Cubic Y3InO from first principles

Y3InO was built from Pr3InO (Pm-3m) by replacing Pr by Y.

The geometry is from PBEsol (VASP, 520 eV cutoff) under symmetry constraints. Values from the machine-learned potential MACE-MPA-0 and r2SCAN+rVV10 (VASP) follow a separate relaxation.

Computing times, on virtual CPUs of a shared Intel Xeon server
Method | k-points | One run
PBEsol (VASP) | 8×8×8 | 50 s on 1 CPU
r2SCAN+rVV10 (VASP) | 8×8×8 | 70 s on 8 CPUs
HSEsol (VASP) | 5×5×5 | 4.5 min on 8 CPUs
MACE-MPA-0 | n/a | under 1 s on 1 CPU
One run is the wall time to compute the 5-atom cell from scratch, at fixed geometry with those k-points, plus any analysis of its bands, orbitals and charges, which differs between methods.

The density of states is a broadened average over interpolated bands, and can be 20% or more from the value at the Fermi level itself.

Cubic, Pm-3m (No. 221), with a = 4.719 Å
O 1b (1/2, 1/2, 1/2)
In 1a (0, 0, 0)
Y 3c (0, 1/2, 1/2)

At 0 K, MACE-MPA-0 finds no imaginary vibration in a supercell of 40 atoms.

Formation energy (eV/atom): PBEsol gives −1.550, MACE-MPA-0 gives −1.498
Volume per atom (Å³): PBEsol gives 21.01, MACE-MPA-0 gives 22.44, r2SCAN+rVV10 gives 21.52
Bulk modulus (GPa): PBEsol gives 90, MACE-MPA-0 gives 71, r2SCAN+rVV10 gives 89
Density of states at E_F (states/eV per atom): PBEsol gives 0.55, r2SCAN+rVV10 gives 0.58
Shear modulus (GPa): PBEsol gives 53, MACE-MPA-0 gives 46, r2SCAN+rVV10 gives 53
Debye temperature from elasticity (K): PBEsol gives 348, MACE-MPA-0 gives 328, r2SCAN+rVV10 gives 349

It has no band gap in PBEsol, and the states at the Fermi level are mainly Y d.